Relaxed structures: MnSeTe

In MnSeTe, every Mn atom was replaced by Ti, V, Cr or Pt. Each began in the structure of MnSeTe, and the atoms and the lattice relaxed within its symmetry.

TiSeTe (P3m1), relaxed in r2SCAN+rVV10:
{"group": "P3m1", "cell": {"a": 3.655, "c": 6.43}, "sites": [["Se", "1c", "2/3", "1/3", 0.7798], ["Te", "1b", "1/3", "2/3", 0.2802], ["Ti", "1a", 0, 0, 0.9976]]}

TiSeTe (P3m1), relaxed in rVV10:
{"group": "P3m1", "cell": {"a": 3.693, "c": 6.44}, "sites": [["Se", "1c", "2/3", "1/3", 0.7759], ["Te", "1b", "1/3", "2/3", 0.2847], ["Ti", "1a", 0, 0, 0.9971]]}

VSeTe (P3m1), spin-polarized, relaxed in r2SCAN+rVV10:
{"group": "P3m1", "cell": {"a": 3.551, "c": 6.421}, "sites": [["Se", "1c", "2/3", "1/3", 0.7797], ["Te", "1b", "1/3", "2/3", 0.2811], ["V", "1a", 0, 0, 0.9969]]}

CrSeTe (P3m1), spin-polarized, relaxed in r2SCAN+rVV10:
{"group": "P3m1", "cell": {"a": 3.621, "c": 6.147}, "sites": [["Cr", "1a", 0, 0, 0.9946], ["Se", "1c", "2/3", "1/3", 0.7817], ["Te", "1b", "1/3", "2/3", 0.2814]]}

PtSeTe (P3m1), relaxed in rVV10:
{"group": "P3m1", "cell": {"a": 3.99, "c": 5.211}, "sites": [["Pt", "1a", 0, 0, 0.0114], ["Se", "1c", "2/3", "1/3", 0.7633], ["Te", "1b", "1/3", "2/3", 0.283]]}

TiSeTe (P3m1), held on the lattice of MnSeTe, relaxed in r2SCAN+rVV10:
{"group": "P3m1", "cell": {"a": 3.738, "c": 5.821}, "sites": [["Se", "1c", "2/3", "1/3", 0.7663], ["Te", "1b", "1/3", "2/3", 0.2947], ["Ti", "1a", 0, 0, 0.9967]]}

TiSeTe (P3m1), held on the lattice of MnSeTe, relaxed in rVV10:
{"group": "P3m1", "cell": {"a": 3.748, "c": 5.886}, "sites": [["Se", "1c", "2/3", "1/3", 0.7631], ["Te", "1b", "1/3", "2/3", 0.2978], ["Ti", "1a", 0, 0, 0.9968]]}
